Relaxed structures: Al2Cu

The amount of Mn in Al2Cu was varied, by putting it in place of one Cu atom in cells of 48, 24 and 12 atoms. In each cell the atoms and the lattice relaxed.

Al2Cu (I4/mcm), relaxed in MS2 (VASP):
{"group": "I4/mcm", "cell": {"a": 5.981, "c": 4.836}, "sites": [["Al", "8h", 0.1586, 0.3414, 0.5], ["Cu", "4a", 0, 0, 0.25]]}

Al2Cu (I4/mcm), relaxed in HSE06 (our DFT code):
{"group": "I4/mcm", "cell": {"a": 6.036, "c": 4.865}, "sites": [["Al", "8h", 0.1591, 0.3409, 0.5], ["Cu", "4a", 0, 0, 0.25]]}

Mn substituting for Cu in Al2Cu (I4/mcm), 6.25% Mn, spin-polarized, relaxed in r2SCAN (our DFT code):
{"group": "I422", "cell": {"a": 12.053, "c": 9.56}, "sites": [["Al", "16k", 0.0792, 0.3288, 0.874], ["Al", "16k", 0.0794, 0.1705, 0.1248], ["Al", "16k", 0.0797, 0.3301, 0.3743], ["Al", "16k", 0.0807, 0.1716, 0.6241], ["Cu", "2a", 0, 0, 0], ["Cu", "4c", 0, 0.5, 0], ["Cu", "4d", 0, 0.5, 0.25], ["Cu", "4e", 0, 0, 0.2486], ["Cu", "8g", 0.2484, 0.2484, 0], ["Cu", "8j", 0.2497, 0.2503, 0.25], ["Mn", "2b", 0, 0, 0.5]]}

Mn substituting for Cu in Al2Cu (I4/mcm), 6.25% Mn, spin-polarized, relaxed in PBEsol (our DFT code):
{"group": "I422", "cell": {"a": 12.044, "c": 9.552}, "sites": [["Al", "16k", 0.0778, 0.1685, 0.6205], ["Al", "16k", 0.0792, 0.3293, 0.3738], ["Al", "16k", 0.0794, 0.3282, 0.8736], ["Al", "16k", 0.0802, 0.1711, 0.1245], ["Cu", "2a", 0, 0, 0], ["Cu", "4c", 0, 0.5, 0], ["Cu", "4d", 0, 0.5, 0.25], ["Cu", "4e", 0, 0, 0.2473], ["Cu", "8g", 0.2491, 0.2491, 0], ["Cu", "8j", 0.2496, 0.2504, 0.75], ["Mn", "2b", 0, 0, 0.5]]}

Mn substituting for Cu in Al2Cu (I4/mcm), 6.25% Mn, spin-polarized, relaxed in HSE06 (our DFT code):
{"group": "I422", "cell": {"a": 12.176, "c": 9.64}, "sites": [["Al", "16k", 0.0783, 0.1709, 0.1255], ["Al", "16k", 0.0788, 0.3287, 0.874], ["Al", "16k", 0.0792, 0.3298, 0.3744], ["Al", "16k", 0.0814, 0.174, 0.6258], ["Cu", "2a", 0, 0, 0], ["Cu", "4c", 0, 0.5, 0], ["Cu", "4d", 0, 0.5, 0.25], ["Cu", "4e", 0, 0, 0.2483], ["Cu", "8g", 0.2479, 0.2479, 0], ["Cu", "8j", 0.2493, 0.2507, 0.25], ["Mn", "2b", 0, 0, 0.5]]}

Mn substituting for Cu in Al2Cu (I4/mcm), 12.5% Mn, spin-polarized, relaxed in r2SCAN (our DFT code):
{"group": "I422", "cell": {"a": 8.516, "c": 9.606}, "sites": [["Al", "16k", 0.0877, 0.2506, 0.3739], ["Al", "16k", 0.0931, 0.2509, 0.876], ["Cu", "2b", 0, 0, 0.5], ["Cu", "4c", 0, 0.5, 0], ["Cu", "4d", 0, 0.5, 0.25], ["Cu", "4e", 0, 0, 0.2508], ["Mn", "2a", 0, 0, 0]]}

Mn substituting for Cu in Al2Cu (I4/mcm), 12.5% Mn, spin-polarized, relaxed in PBEsol (our DFT code):
{"group": "I422", "cell": {"a": 8.5, "c": 9.576}, "sites": [["Al", "16k", 0.089, 0.2517, 0.3739], ["Al", "16k", 0.0912, 0.2462, 0.8786], ["Cu", "2b", 0, 0, 0.5], ["Cu", "4c", 0, 0.5, 0], ["Cu", "4d", 0, 0.5, 0.25], ["Cu", "4e", 0, 0, 0.2527], ["Mn", "2a", 0, 0, 0]]}

Mn substituting for Cu in Al2Cu (I4/mcm), 12.5% Mn, spin-polarized, relaxed in HSE06 (our DFT code) (doubtful):
{"group": "I422", "cell": {"a": 8.59, "c": 9.766}, "sites": [["Al", "16k", 0.0878, 0.2507, 0.3738], ["Al", "16k", 0.0947, 0.2542, 0.8733], ["Cu", "2b", 0, 0, 0.5], ["Cu", "4c", 0, 0.5, 0], ["Cu", "4d", 0, 0.5, 0.25], ["Cu", "4e", 0, 0, 0.2508], ["Mn", "2a", 0, 0, 0]]}

Mn substituting for Cu in Al2Cu (I4/mcm), 25% Mn, spin-polarized, relaxed in r2SCAN (our DFT code):
{"group": "P422", "cell": {"a": 6.016, "c": 4.84}, "sites": [["Al", "8p", 0.161, 0.3399, 0.2509], ["Cu", "1b", 0, 0, 0.5], ["Cu", "1c", 0.5, 0.5, 0], ["Cu", "1d", 0.5, 0.5, 0.5], ["Mn", "1a", 0, 0, 0]]}

Mn substituting for Cu in Al2Cu (I4/mcm), 25% Mn, spin-polarized, relaxed in PBEsol (our DFT code):
{"group": "P422", "cell": {"a": 5.979, "c": 4.849}, "sites": [["Al", "8p", 0.1607, 0.3341, 0.2452], ["Cu", "1b", 0, 0, 0.5], ["Cu", "1c", 0.5, 0.5, 0], ["Cu", "1d", 0.5, 0.5, 0.5], ["Mn", "1a", 0, 0, 0]]}

Mn substituting for Cu in Al2Cu (I4/mcm), 25% Mn, spin-polarized, relaxed in LDA (GPAW) (doubtful):
{"group": "P422", "cell": {"a": 5.918, "c": 4.804}, "sites": [["Al", "8p", 0.1606, 0.3328, 0.2447], ["Cu", "1b", 0, 0, 0.5], ["Cu", "1c", 0.5, 0.5, 0], ["Cu", "1d", 0.5, 0.5, 0.5], ["Mn", "1a", 0, 0, 0]]}

Mn substituting for Cu in Al2Cu (I4/mcm), 25% Mn, spin-polarized, relaxed in MS2 (VASP):
{"group": "P422", "cell": {"a": 5.997, "c": 4.832}, "sites": [["Al", "8p", 0.1597, 0.3383, 0.2472], ["Cu", "1b", 0, 0, 0.5], ["Cu", "1c", 0.5, 0.5, 0], ["Cu", "1d", 0.5, 0.5, 0.5], ["Mn", "1a", 0, 0, 0]]}

Mn substituting for Cu in Al2Cu (I4/mcm), 25% Mn, spin-polarized, relaxed in HSE06 (our DFT code) (doubtful):
{"group": "P422", "cell": {"a": 6.089, "c": 4.943}, "sites": [["Al", "8p", 0.1626, 0.3457, 0.2572], ["Cu", "1b", 0, 0, 0.5], ["Cu", "1c", 0.5, 0.5, 0], ["Cu", "1d", 0.5, 0.5, 0.5], ["Mn", "1a", 0, 0, 0]]}
